Relaxed structures: ScAlN2

In ScAlN2, one N atom in 18 (site 2 of 6) was replaced by C, O or Se. All runs used one cell of 36 atoms, in which the atoms and the lattice relaxed.

C substituting for N (site 2 of 6) in ScAlN2 (P3m1), 1 in 18, spin-polarized, relaxed in r2SCAN (VASP):
{"group": "P31m", "cell": {"a": 5.714, "c": 15.879}, "sites": [["Al", "1a", 0, 0, 0.6828], ["Al", "1a", 0, 0, 0.9818], ["Al", "2b", "1/3", "2/3", 0.6818], ["Al", "2b", "1/3", "2/3", 0.9855], ["Al", "3c", 0, 0.3348, 0.8328], ["C", "1a", 0, 0, 0.1063], ["N", "1a", 0, 0, 0.4646], ["N", "1a", 0, 0, 0.802], ["N", "2b", "1/3", "2/3", 0.1041], ["N", "2b", "1/3", "2/3", 0.4687], ["N", "2b", "1/3", "2/3", 0.8007], ["N", "3c", 0, 0.3323, 0.6491], ["N", "3c", 0, 0.3357, 0.9521], ["N", "3c", 0, 0.3381, 0.287], ["Sc", "1a", 0, 0, 0.3296], ["Sc", "2b", "1/3", "2/3", 0.3348], ["Sc", "3c", 0, 0.3313, 0.5134], ["Sc", "3c", 0, 0.3441, 0.1529]]}

C substituting for N (site 2 of 6) in ScAlN2 (P3m1), 1 in 18, spin-polarized, relaxed in PBEsol (VASP):
{"group": "P31m", "cell": {"a": 5.711, "c": 15.75}, "sites": [["Al", "1a", 0, 0, 0.6812], ["Al", "1a", 0, 0, 0.983], ["Al", "2b", "1/3", "2/3", 0.6801], ["Al", "2b", "1/3", "2/3", 0.9861], ["Al", "3c", 0, 0.3346, 0.8324], ["C", "1a", 0, 0, 0.1089], ["N", "1a", 0, 0, 0.4639], ["N", "1a", 0, 0, 0.8018], ["N", "2b", "1/3", "2/3", 0.106], ["N", "2b", "1/3", "2/3", 0.4685], ["N", "2b", "1/3", "2/3", 0.8005], ["N", "3c", 0, 0.3322, 0.6478], ["N", "3c", 0, 0.3355, 0.9531], ["N", "3c", 0, 0.3385, 0.2879], ["Sc", "1a", 0, 0, 0.3288], ["Sc", "2b", "1/3", "2/3", 0.3346], ["Sc", "3c", 0, 0.331, 0.512], ["Sc", "3c", 0, 0.3443, 0.1538]]}

O substituting for N (site 2 of 6) in ScAlN2 (P3m1), 1 in 18, spin-polarized, relaxed in r2SCAN (VASP):
{"group": "P31m", "cell": {"a": 5.711, "c": 15.685}, "sites": [["Al", "1a", 0, 0, 0.6836], ["Al", "1a", 0, 0, 0.9788], ["Al", "2b", "1/3", "2/3", 0.6835], ["Al", "2b", "1/3", "2/3", 0.9856], ["Al", "3c", 0, 0.3348, 0.8335], ["N", "1a", 0, 0, 0.4683], ["N", "1a", 0, 0, 0.806], ["N", "2b", "1/3", "2/3", 0.1056], ["N", "2b", "1/3", "2/3", 0.4659], ["N", "2b", "1/3", "2/3", 0.8051], ["N", "3c", 0, 0.3305, 0.2817], ["N", "3c", 0, 0.3327, 0.9556], ["N", "3c", 0, 0.3334, 0.6535], ["O", "1a", 0, 0, 0.0976], ["Sc", "1a", 0, 0, 0.3332], ["Sc", "2b", "1/3", "2/3", 0.3303], ["Sc", "3c", 0, 0.3324, 0.1496], ["Sc", "3c", 0, 0.3344, 0.5131]]}

O substituting for N (site 2 of 6) in ScAlN2 (P3m1), 1 in 18, spin-polarized, relaxed in PBEsol (VASP):
{"group": "P31m", "cell": {"a": 5.71, "c": 15.545}, "sites": [["Al", "1a", 0, 0, 0.6819], ["Al", "1a", 0, 0, 0.9788], ["Al", "2b", "1/3", "2/3", 0.6818], ["Al", "2b", "1/3", "2/3", 0.9859], ["Al", "3c", 0, 0.335, 0.8327], ["N", "1a", 0, 0, 0.4684], ["N", "1a", 0, 0, 0.8059], ["N", "2b", "1/3", "2/3", 0.1076], ["N", "2b", "1/3", "2/3", 0.4659], ["N", "2b", "1/3", "2/3", 0.8049], ["N", "3c", 0, 0.3303, 0.2828], ["N", "3c", 0, 0.3329, 0.9564], ["N", "3c", 0, 0.3334, 0.6524], ["O", "1a", 0, 0, 0.0994], ["Sc", "1a", 0, 0, 0.3333], ["Sc", "2b", "1/3", "2/3", 0.3302], ["Sc", "3c", 0, 0.3321, 0.1503], ["Sc", "3c", 0, 0.3344, 0.512]]}

Se substituting for N (site 2 of 6) in ScAlN2 (P3m1), 1 in 18, spin-polarized, relaxed in r2SCAN (VASP):
{"group": "P31m", "cell": {"a": 5.757, "c": 16.043}, "sites": [["Al", "1a", 0, 0, 0.6833], ["Al", "1a", 0, 0, 0.9577], ["Al", "2b", "1/3", "2/3", 0.6792], ["Al", "2b", "1/3", "2/3", 0.9808], ["Al", "3c", 0, 0.3419, 0.8272], ["N", "1a", 0, 0, 0.4654], ["N", "1a", 0, 0, 0.8032], ["N", "2b", "1/3", "2/3", 0.0978], ["N", "2b", "1/3", "2/3", 0.4753], ["N", "2b", "1/3", "2/3", 0.7968], ["N", "3c", 0, 0.3298, 0.6506], ["N", "3c", 0, 0.337, 0.9453], ["N", "3c", 0, 0.3437, 0.2928], ["Sc", "1a", 0, 0, 0.3288], ["Sc", "2b", "1/3", "2/3", 0.3423], ["Sc", "3c", 0, 0.328, 0.515], ["Sc", "3c", 0, 0.4155, 0.1632], ["Se", "1a", 0, 0, 0.1147]]}

Se substituting for N (site 2 of 6) in ScAlN2 (P3m1), 1 in 18, spin-polarized, relaxed in PBEsol (VASP):
{"group": "P31m", "cell": {"a": 5.755, "c": 15.898}, "sites": [["Al", "1a", 0, 0, 0.6821], ["Al", "1a", 0, 0, 0.957], ["Al", "2b", "1/3", "2/3", 0.677], ["Al", "2b", "1/3", "2/3", 0.9812], ["Al", "3c", 0, 0.3426, 0.8262], ["N", "1a", 0, 0, 0.4645], ["N", "1a", 0, 0, 0.8036], ["N", "2b", "1/3", "2/3", 0.0998], ["N", "2b", "1/3", "2/3", 0.4761], ["N", "2b", "1/3", "2/3", 0.7962], ["N", "3c", 0, 0.3291, 0.6496], ["N", "3c", 0, 0.3376, 0.946], ["N", "3c", 0, 0.3451, 0.2939], ["Sc", "1a", 0, 0, 0.3277], ["Sc", "2b", "1/3", "2/3", 0.3431], ["Sc", "3c", 0, 0.3271, 0.5138], ["Sc", "3c", 0, 0.4153, 0.1644], ["Se", "1a", 0, 0, 0.1166]]}
